Monoclinic LiTi2PbO6 from first principles

This crystal was modelled from NaTi2PbO6 (C2/c) by replacing Na by Li.

r2SCAN: meta-GGA DFT (VASP), gave the structure
MACE-MPA-0: machine-learned potential, relaxed for itself

Computing times, on virtual CPUs of a shared Intel Xeon server
Method | k-points | One run
r2SCAN (VASP) | 5×5×6 | 3.5 min on 12 CPUs
TASK (VASP) | 5×5×6 | 20 min on 8 CPUs
MACE-MPA-0 | n/a | under 1 s on 1 CPU
One run is the wall time to compute the 20-atom cell from scratch, at fixed geometry with those k-points, plus any analysis of its bands, orbitals and charges, which differs between methods.

A machine-learned potential finds that this structure, once disturbed, distorts and gains at least 19 meV per atom. The density of states is a broadened average over interpolated bands, and can be 20% or more from the value at the Fermi level itself.

Property | Method and value
Formation energy (eV/atom) | r2SCAN gives −2.572, MACE-MPA-0 gives −2.521
Volume per atom (Å³) | r2SCAN gives 13.67, MACE-MPA-0 gives 14.11
Bulk modulus (GPa) | MACE-MPA-0 gives 71
Density of states within 0.4 eV of E_F (states/eV per atom) | r2SCAN gives 0.17

It has no band gap in r2SCAN, and the states at the Fermi level are mainly O p and Pb s.

At 0 K, MACE-MPA-0 finds it unstable, with imaginary vibration at the zone centre (down to 166i cm⁻¹).

data_LiTi2PbO6
_symmetry_space_group_name_H-M 'C2/c'
_symmetry_Int_Tables_number 15
_cell_length_a 9.37
_cell_length_b 10.41
_cell_length_c 6.182
_cell_angle_alpha 90
_cell_angle_beta 114.9
_cell_angle_gamma 90
loop_
_atom_site_label
_atom_site_fract_x
_atom_site_fract_y
_atom_site_fract_z
O1 0.3666 0.0666 0.3326
O2 0.1104 0.2423 0.0855
O3 0.1133 0.05 0.4585
Li1 0 0.6949 0.25
Ti1 0.1468 0.081 0.1843
Pb1 0 0.3955 0.25